Computed properties of Cs2AuI (Fm-3m)

The starting structure is a calculated one from the Alexandria database (agm002686084).

How was it computed?
VASP relaxed the cell in HSE06, with PBE PAW potentials (I_GW, Cs_sv, Au), a 520 eV cutoff, Gaussian smearing of 0.02 eV, 25% exact exchange screened at 0.2 1/Å, and energies, forces and stresses corrected to twice the k-points along each axis by r2SCAN's change. A copy was also relaxed with r2SCAN (VASP) and the machine-learned potential SevenNet-l3i5.

Computing times, on virtual CPUs of a shared Intel Xeon server
Method | k-points | One run
HSE06 (VASP) | 4×4×4 | 4.4 min on 4 CPUs
r2SCAN (VASP) | 6×6×6 | 1.7 min on 1 CPU
rSCAN (VASP) | 6×6×6 | 1.8 min on 1 CPU
SCAN+rVV10 (VASP) | 6×6×6 | 2.5 min on 1 CPU
ωB97X (VASP) | 3×3×3 | 3 min on 1 CPU
HSE06+BSE (VASP) | 6×6×6 | 17 min on 16 CPUs
SevenNet-l3i5 | n/a | under 1 s on 1 CPU
One run is the wall time to compute the 4-atom cell from scratch, at fixed geometry with those k-points, plus any analysis of its bands, orbitals and charges, which differs between methods. Semilocal runs correct the energies, forces and stresses of HSE06 (VASP) for a coarse k-mesh, and a single run's time leaves them out. The time of a method with +BSE in its name includes its semilocal bands and screening, but not the run whose gap it borrows.

Spin-orbit coupling is left out of the properties listed below, though the crystal holds I. The formation energy's elemental references include the I2 molecule.

Where are the atoms?
The crystal is cubic (Fm-3m). Its primitive cell in extended XYZ format, in Å:
4
Lattice="0 4.5255 4.5255 4.5255 0 4.5255 4.5255 4.5255 0" pbc="T T T"
I 4.525 4.525 4.525
Cs 2.263 2.263 2.263
Cs 6.788 6.788 6.788
Au 0 0 0

What does the calculation predict?
Property | Method and value
Band gap (eV) | HSE06 gives 3.49, r2SCAN gives 3.33
Formation energy (eV/atom) | HSE06 gives −0.986, r2SCAN gives −1.114, SevenNet-l3i5 gives −0.941
Volume per atom (Å³) | HSE06 gives 46.34, r2SCAN gives 44.78, SevenNet-l3i5 gives 46.38
Bulk modulus (GPa) | SevenNet-l3i5 gives 11

In HSE06 the gap is indirect; the valence edge is mainly Au s and I p. ωB97X typically makes a semiconductor's gap 4.2 eV too wide. The hybrid ωB97X in the program VASP disagrees on the band gap, giving 7.38 eV. Local-orbital PBEsol in the program SIESTA disagrees on the volume per atom, giving 40.51 Å³. Excitons were added by the Bethe-Salpeter equation (HSE06+BSE, in VASP), on r2SCAN bands moved rigidly to the gap of HSE06. In tests, such excitons' binding energies lay 10 to 90% above those of published calculations. The ions are held still. In a polar crystal their screening weakens the real binding, at times severalfold if it is well under 1 eV. The equation's k-mesh and limited bands can put its refractive index 5% off, or 10% near the absorption edge. HSE06's gap is often 1 to 3 eV too narrow in a wide-gap crystal, and about 1 eV in a thin film, which puts the excitons too low by as much, and an index up to 15% too high. In HSE06+BSE, the lowest direct exciton's binding energy is 0.91 eV, the lowest bright exciton's energy is 2.71 eV and the mean refractive index at 589 nm is 2.39. The binding energy counts from the smallest direct gap, and that exciton is bright.

What is known of its stability?
At 0 K, PBEsol in the program VASP finds no imaginary vibration at the zone centre.